Relaxed structures: Y2CdP2Br2

Biaxial strain was applied to Y2CdP2Br2 in the (0001) plane. Positive strain is tensile. Indices refer to the conventional cell of the ordered crystal (R3m). The atoms and the rest of the lattice relaxed, so that the only stress is the imposed one.

Y2CdP2Br2 (R3m), -1.5% biaxial strain in the (0001) plane, relaxed in r2SCAN (VASP):
{"group": "R3m", "cell": {"a": 8.123, "c": 21.258}, "sites": [["Br", "3a", 0, 0, 0.3836], ["Br", "9b", 0.0075, 0.5038, 0.3798], ["Cd", "3a", 0, 0, 0.2157], ["Cd", "3a", 0, 0, 0.9734], ["P", "3a", 0, 0, 0.8605], ["P", "9b", 0.178, 0.3559, 0.2115], ["Y", "3a", 0, 0, 0.6176], ["Y", "9b", 0.0125, 0.5063, 0.1417]]}

Y2CdP2Br2 (R3m), -1.5% biaxial strain in the (0001) plane, relaxed in PBE (VASP):
{"group": "R3m", "cell": {"a": 8.156, "c": 21.491}, "sites": [["Br", "3a", 0, 0, 0.6146], ["Br", "9b", 0.1717, 0.3433, 0.9536], ["Cd", "3a", 0, 0, 0.0271], ["Cd", "3a", 0, 0, 0.7854], ["P", "3a", 0, 0, 0.1397], ["P", "9b", 0.024, 0.512, 0.122], ["Y", "3a", 0, 0, 0.3829], ["Y", "9b", 0.1732, 0.3465, 0.1912]]}

Y2CdP2Br2 (R3m), -0.75% biaxial strain in the (0001) plane, relaxed in r2SCAN (VASP):
{"group": "R3m", "cell": {"a": 8.184, "c": 21.126}, "sites": [["Br", "3a", 0, 0, 0.6163], ["Br", "9b", 0.1708, 0.3416, 0.9535], ["Cd", "3a", 0, 0, 0.0262], ["Cd", "3a", 0, 0, 0.7841], ["P", "3a", 0, 0, 0.1399], ["P", "9b", 0.0224, 0.5112, 0.1219], ["Y", "3a", 0, 0, 0.3824], ["Y", "9b", 0.173, 0.346, 0.1915]]}

Y2CdP2Br2 (R3m), -0.75% biaxial strain in the (0001) plane, relaxed in PBE (VASP):
{"group": "R3m", "cell": {"a": 8.219, "c": 21.358}, "sites": [["Br", "3a", 0, 0, 0.3854], ["Br", "9b", 0.0107, 0.5054, 0.3798], ["Cd", "3a", 0, 0, 0.2148], ["Cd", "3a", 0, 0, 0.9731], ["P", "3a", 0, 0, 0.8598], ["P", "9b", 0.1786, 0.3571, 0.2112], ["Y", "3a", 0, 0, 0.6171], ["Y", "9b", 0.0134, 0.5067, 0.1423]]}

Y2CdP2Br2 (R3m), +0.75% biaxial strain in the (0001) plane, relaxed in r2SCAN (VASP):
{"group": "R3m", "cell": {"a": 8.308, "c": 20.86}, "sites": [["Br", "3a", 0, 0, 0.3837], ["Br", "9b", 0.0096, 0.5048, 0.3798], ["Cd", "3a", 0, 0, 0.2162], ["Cd", "3a", 0, 0, 0.9745], ["P", "3a", 0, 0, 0.8591], ["P", "9b", 0.1778, 0.3556, 0.2112], ["Y", "3a", 0, 0, 0.6175], ["Y", "9b", 0.0128, 0.5064, 0.142]]}

Y2CdP2Br2 (R3m), +0.75% biaxial strain in the (0001) plane, relaxed in PBE (VASP):
{"group": "R3m", "cell": {"a": 8.343, "c": 21.097}, "sites": [["Br", "3a", 0, 0, 0.6145], ["Br", "9b", 0.1728, 0.3457, 0.9535], ["Cd", "3a", 0, 0, 0.0264], ["Cd", "3a", 0, 0, 0.7849], ["P", "3a", 0, 0, 0.1413], ["P", "9b", 0.0237, 0.5119, 0.1223], ["Y", "3a", 0, 0, 0.3829], ["Y", "9b", 0.1735, 0.347, 0.1908]]}

Y2CdP2Br2 (R3m), +1.5% biaxial strain in the (0001) plane, relaxed in r2SCAN (VASP):
{"group": "R3m", "cell": {"a": 8.37, "c": 20.731}, "sites": [["Br", "3a", 0, 0, 0.3837], ["Br", "9b", 0.0104, 0.5052, 0.3798], ["Cd", "3a", 0, 0, 0.2164], ["Cd", "3a", 0, 0, 0.9748], ["P", "3a", 0, 0, 0.8587], ["P", "9b", 0.1778, 0.3557, 0.2111], ["Y", "3a", 0, 0, 0.6175], ["Y", "9b", 0.0129, 0.5064, 0.1421]]}

Y2CdP2Br2 (R3m), +1.5% biaxial strain in the (0001) plane, relaxed in PBE (VASP):
{"group": "R3m", "cell": {"a": 8.405, "c": 20.968}, "sites": [["Br", "3a", 0, 0, 0.3855], ["Br", "9b", 0.0131, 0.5066, 0.3798], ["Cd", "3a", 0, 0, 0.2153], ["Cd", "3a", 0, 0, 0.9739], ["P", "3a", 0, 0, 0.8581], ["P", "9b", 0.1786, 0.3572, 0.2109], ["Y", "3a", 0, 0, 0.6171], ["Y", "9b", 0.0138, 0.5069, 0.1427]]}

Y2CdP2Br2 (R3m), +1.5% biaxial strain in the (0001) plane, other dimensions held, relaxed in r2SCAN (VASP):
{"group": "R3m", "cell": {"a": 8.37, "c": 20.991}, "sites": [["Br", "3a", 0, 0, 0.3852], ["Br", "9b", 0.0116, 0.5058, 0.3796], ["Cd", "3a", 0, 0, 0.2158], ["Cd", "3a", 0, 0, 0.9743], ["P", "3a", 0, 0, 0.8592], ["P", "9b", 0.178, 0.3561, 0.2108], ["Y", "3a", 0, 0, 0.6169], ["Y", "9b", 0.0126, 0.5063, 0.1425]]}

Y2CdP2Br2 (R3m), +1.5% biaxial strain in the (0001) plane, other dimensions held, relaxed in PBE (VASP):
{"group": "R3m", "cell": {"a": 8.405, "c": 21.226}, "sites": [["Br", "3a", 0, 0, 0.387], ["Br", "9b", 0.0144, 0.5072, 0.3796], ["Cd", "3a", 0, 0, 0.2148], ["Cd", "3a", 0, 0, 0.9733], ["P", "3a", 0, 0, 0.8587], ["P", "9b", 0.1788, 0.3576, 0.2106], ["Y", "3a", 0, 0, 0.6165], ["Y", "9b", 0.0136, 0.5068, 0.143]]}
